Relaxed structures: Ga5AsSb4

In Ga5AsSb4, every Ga atom was replaced by B, Al or In. Each began in the structure of Ga5AsSb4, and the atoms and the lattice relaxed within its symmetry.

In5AsSb4 (R3m), held on the lattice of Ga5AsSb4, relaxed in PBEsol (VASP):
{"group": "R3m", "cell": {"a": 4.266, "c": 52.188}, "sites": [["As", "3a", 0, 0, 0.8513], ["In", "3a", 0, 0, 0], ["In", "3a", 0, 0, 0.1963], ["In", "3a", 0, 0, 0.4018], ["In", "3a", 0, 0, 0.5983], ["In", "3a", 0, 0, 0.8035], ["Sb", "3a", 0, 0, 0.0505], ["Sb", "3a", 0, 0, 0.2472], ["Sb", "3a", 0, 0, 0.4522], ["Sb", "3a", 0, 0, 0.6489]]}
